Crystal record: FeCoNi5 (R3m)

The starting structure is that of Ni (Fm-3m), with 1/7 of the Ni replaced by Fe and 1/7 of the Ni replaced by Co in one ordered arrangement.

VASP relaxed the cell in r2SCAN, with PBE PAW potentials (Fe, Co, Ni), a 450 eV cutoff, Gaussian smearing of 0.1 eV. That geometry also served for optPBE-vdW (VASP). A copy was also relaxed with PBEsol (VASP) and the machine-learned potential PET-OMat-S.

Computing times, on virtual CPUs of a shared Intel Xeon server
Method | k-points | One run
r2SCAN (VASP) | 17×17×17 | not given
PBEsol (VASP) | 17×17×17 | not given
optPBE-vdW (VASP) | 17×17×17 | not given
PET-OMat-S | n/a | under 1 s on 1 CPU
PBEsol+DMFT (w2dynamics) | 16×16×16 | 31 min on 16 CPUs
One run is the wall time to compute the 7-atom cell from scratch, at fixed geometry with those k-points, plus any analysis of its bands, orbitals and charges, which differs between methods. DMFT's k-points and times are for primitive cells, which can have fewer atoms, and one run covers its bands and all the iterations of its loop.

r2SCAN tends to overstate a metal's moments. optPBE-vdW is a nonlocal van der Waals functional whose exchange was fitted to molecular dimers. The density of states is a broadened average over interpolated bands, and can be 20% or more from the value at the Fermi level itself. The spins were started parallel, and another order may lie lower.

The crystal is trigonal (R3m). Its primitive cell in fractional coordinates:
a, b, c = 2.468, 2.468, 14.286 Å; α, β, γ = 90°, 94.96°, 120°
Fe 0.2856 0.1428 0.4284
Co 0.5719 0.2859 0.8578
Ni 0.9995 0.9998 0.9993
Ni 0.1442 0.5721 0.7162
Ni 0.7151 0.8576 0.5727
Ni 0.8561 0.4281 0.2842
Ni 0.4276 0.7138 0.1414

At 0 K, PET-OMat-S finds no imaginary vibration at the zone centre.

Formation energy (eV/atom): r2SCAN gives −0.009, PBEsol gives −0.005, PET-OMat-S gives −0.009
Spin moment per atom (μB): r2SCAN gives 1.15, PBEsol gives 1.02, optPBE-vdW gives 1.02
Volume per atom (Å³): r2SCAN gives 10.71, PBEsol gives 10.47, PET-OMat-S gives 10.89
Bulk modulus (GPa): PET-OMat-S gives 174
Density of states at E_F (states/eV per atom): r2SCAN gives 0.96, PBEsol gives 1.14, optPBE-vdW gives 1.16

It has no band gap in r2SCAN, and the states at the Fermi level are mainly Ni d. Dynamical mean-field theory (PBEsol+DMFT in w2dynamics; U = 7.3 eV and J = 0.88 eV on Co d; U = 6.6 eV and J = 0.82 eV on Fe d; U = 8.5 eV and J = 0.93 eV on Ni d) describes the paramagnet at 600 K. Such results depend on U and J. The paramagnet is a metal whose carriers scatter off the localised d electrons of Fe, so no mass enhancement is given. It has unscreened d moments of up to 2.0 μB.